Crystal record: NbMo3S7Se (Cm)

NbMo3S7Se was modelled from TaMo3S7Se (Cm; itself made from MoS2 by substitution) by replacing Ta by Nb.

r2SCAN+D3(BJ): meta-GGA DFT (our DFT code), gave the structure
HSE06+D3(BJ): hybrid DFT (our DFT code), at the r2SCAN+D3(BJ) geometry
rVV10: plane-wave DFT (our DFT code), relaxed for itself

Computing times, on virtual CPUs of a shared AMD EPYC server
Method | k-points | One run
r2SCAN+D3(BJ) (our DFT code) | 9×6×9 | 3.4 min on 4 CPUs
r2SCAN+D3(BJ) (VASP) | 9×6×9 | not given
rVV10 (our DFT code) | 9×6×9 | 3.2 min on 2 CPUs
r2SCAN+SOC (our DFT code) | 9×6×9 | 2.5 min on 6 CPUs
HSE06+D3(BJ) (our DFT code) | 9×6×9 | 1.9 min on 16 CPUs
PBEsol+DMFT (w2dynamics) | 10×6×10 | not given
One run is the wall time to compute the 12-atom cell from scratch, at fixed geometry with those k-points, plus any analysis of its bands, orbitals and charges, which differs between methods. DMFT's k-points and times are for primitive cells, which can have fewer atoms, and one run covers its bands and all the iterations of its loop.

The formation energy's elemental references include the S8 molecule. HSE06+D3(BJ) tends to make a metal's bands too wide and its moments too large, so a GGA is often nearer to measurement. The density of states is a broadened average over interpolated bands, and can be 20% or more from the value at the Fermi level itself.

The crystal is monoclinic, Cm (No. 8), with a = 25.190 Å, b = 3.232 Å, c = 5.600 Å, β = 102.8°. Its sites are S 2a (0.8134, 0, 0.142), 2a (0.1852, 0, 0.852), 2a (0.9384, 0, 0.267), 2a (0.0603, 0, 0.727), 2a (0.3121, 0, 0.650), 2a (0.4397, 0, 0.777), 2a (0.5616, 0, 0.228); Se 2a (0.6917, 0, 0.358); Mo 2a (0.6229, 0, 0.953), 2a (0.3759, 0, 0.040), 2a (0.1229, 0, 0.459); Nb 2a (0.8759, 0, 0.547).

Property | Method and value
Formation energy (eV/atom) | r2SCAN+D3(BJ) gives −1.075, rVV10 gives −0.968
Volume per atom (Å³) | r2SCAN+D3(BJ) gives 18.52, rVV10 gives 19.20
Density of states within 0.4 eV of E_F (states/eV per atom) | r2SCAN+D3(BJ) gives 0.28, HSE06+D3(BJ) gives 0.21, rVV10 gives 0.32

It has no band gap in r2SCAN+D3(BJ), and the states at the Fermi level are mainly Mo d, Nb d and S p. It has none in HSE06+D3(BJ) either. Dynamical mean-field theory (PBEsol+DMFT in w2dynamics; U = 3.2 eV and J = 0.53 eV on Mo d; U = 3 eV and J = 0.48 eV on Nb d; a static U of 3 eV on S p and 3 eV on Se p) describes the paramagnet at 600 K. Such results depend on U and J, and some true Mott insulators stay metals. The paramagnet is a Fermi liquid. It has a mass enhancement of 1.1 and no large unscreened d moment.